Relaxed structures: MoVPt2Se8

Sheets with different numbers of (100) layers were taken from layered MoVPt2Se8, stacked as in the bulk. Indices refer to the conventional cell of the ordered crystal (P2). Each sheet stands free in vacuum, and its atoms and in-plane lattice relaxed.

MoVPt2Se8 (P2), spin-polarized, relaxed in rVV10:
{"group": "P2", "cell": {"a": 5.92, "b": 7.075, "c": 6.318, "beta": 90.07}, "sites": [["Mo", "1a", 0, 0.442, 0], ["Pt", "1a", 0, 0.0177, 0], ["Pt", "1b", 0, 0.7371, 0.5], ["Se", "2e", 0.227, 0.7433, 0.1578], ["Se", "2e", 0.227, 0.0095, 0.656], ["Se", "2e", 0.2736, 0.5011, 0.6843], ["Se", "2e", 0.2807, 0.2472, 0.1902], ["V", "1b", 0, 0.3011, 0.5]]}

A sheet of MoVPt2Se8 (P2), 1 layer, spin-polarized, unstable to distortion according to a learned potential, relaxed in r2SCAN+rVV10 (doubtful):
12
Lattice="6.8958 0 0 0 6.1848 0 0 0 16.3227" pbc="T T F"
Se 5.184 1.125 6.491
Se 3.423 4.212 6.553
Se 1.757 0.987 6.848
Se 6.851 4.069 6.814
Mo 3.842 0 8.161
Pt 6.772 0 8.161
Pt 1.813 3.092 8.161
V 4.863 3.092 8.161
Se 6.851 2.115 9.508
Se 1.757 5.197 9.475
Se 3.423 1.973 9.77
Se 5.184 5.06 9.831

A sheet of MoVPt2Se8 (P2), 1 layer, spin-polarized, unstable to distortion according to a learned potential, relaxed in rVV10:
12
Lattice="7.0008 0 0 0 6.2711 0 0 0 16.3227" pbc="T T F"
Se 5.27 1.183 6.473
Se 3.49 4.275 6.518
Se 1.803 0.992 6.814
Se 6.928 4.115 6.801
Mo 3.919 0 8.161
Pt 6.878 0 8.161
Pt 1.845 3.136 8.161
V 4.883 3.136 8.161
Se 6.928 2.156 9.521
Se 1.803 5.279 9.509
Se 3.49 1.996 9.805
Se 5.27 5.088 9.85

A sheet of MoVPt2Se8 (P2), 2 layers, spin-polarized, relaxed in r2SCAN+rVV10:
24
Lattice="6.8701 0 0 0 6.2093 0 0 0 22.2356" pbc="T T F"
Se 5.181 1.022 6.337
Se 3.527 4.121 6.607
Se 1.705 0.92 6.727
Se 6.796 3.968 6.805
Mo 3.755 0.128 8.109
V 4.876 2.713 8.075
Pt 1.827 3.021 8.113
Pt 6.711 6.123 8.073
Se 1.736 5.164 9.389
Se 6.858 2.016 9.467
Se 5.112 4.898 9.593
Se 3.441 1.93 9.804
Se 3.441 4.291 12.432
Se 5.112 1.324 12.643
Se 1.736 1.058 12.847
Se 6.858 4.205 12.769
Pt 1.827 3.201 14.123
Mo 3.755 6.094 14.126
Pt 6.711 0.099 14.163
V 4.876 3.509 14.161
Se 6.796 2.253 15.431
Se 1.705 5.301 15.508
Se 3.527 2.1 15.628
Se 5.181 5.2 15.899

A sheet of MoVPt2Se8 (P2), 2 layers, spin-polarized, relaxed in rVV10:
24
Lattice="6.991 0 0 0 6.3324 0 0 0 22.2356" pbc="T T F"
Se 5.259 1.061 6.334
Se 3.604 4.221 6.615
Se 1.749 0.938 6.729
Se 6.902 4.042 6.81
Mo 3.825 0.144 8.144
V 4.953 2.766 8.105
Pt 1.866 3.088 8.143
Pt 6.827 6.252 8.097
Se 1.776 5.281 9.443
Se 6.971 2.067 9.522
Se 5.19 5 9.64
Se 3.51 1.962 9.869
Se 3.51 4.383 12.367
Se 5.19 1.345 12.596
Se 6.971 4.278 12.713
Se 1.776 1.064 12.793
Pt 6.827 0.093 14.139
Pt 1.866 3.257 14.092
V 4.953 3.579 14.131
Mo 3.825 6.201 14.091
Se 6.902 2.303 15.426
Se 1.749 5.407 15.507
Se 3.604 2.124 15.621
Se 5.259 5.284 15.902
